Relaxed structures: GeCSi6

In GeCSi6, every Si atom was replaced by Sn or Pb. Each began in the structure of GeCSi6, and the atoms and the lattice relaxed within its symmetry.

GeCSn6 (Cm), relaxed in PBEsol (GPAW):
{"group": "Cm", "cell": {"a": 14.277, "b": 4.257, "c": 7.378, "beta": 99.57}, "sites": [["C", "2a", 0.0264, 0.5, 0.3593], ["Ge", "2a", 0.4793, 0, 0.6037], ["Sn", "2a", 0.0264, 0, 0.8291], ["Sn", "2a", 0.1816, 0.5, 0.407], ["Sn", "2a", 0.2263, 0, 0.8956], ["Sn", "2a", 0.2846, 0.5, 0.1211], ["Sn", "2a", 0.2909, 0, 0.5663], ["Sn", "2a", 0.4846, 0.5, 0.2179]]}

GeCPb6 (Cm), relaxed in PBEsol (GPAW):
{"group": "Cm", "cell": {"a": 19.482, "b": 3.52, "c": 6.822, "beta": 110.18}, "sites": [["C", "2a", 0.4901, 0, 0.6584], ["Ge", "2a", 0.0132, 0.5, 0.409], ["Pb", "2a", 0.054, 0, 0.8649], ["Pb", "2a", 0.1518, 0.5, 0.3645], ["Pb", "2a", 0.207, 0, 0.7888], ["Pb", "2a", 0.2887, 0.5, 0.205], ["Pb", "2a", 0.369, 0, 0.6296], ["Pb", "2a", 0.4261, 0.5, 0.0798]]}
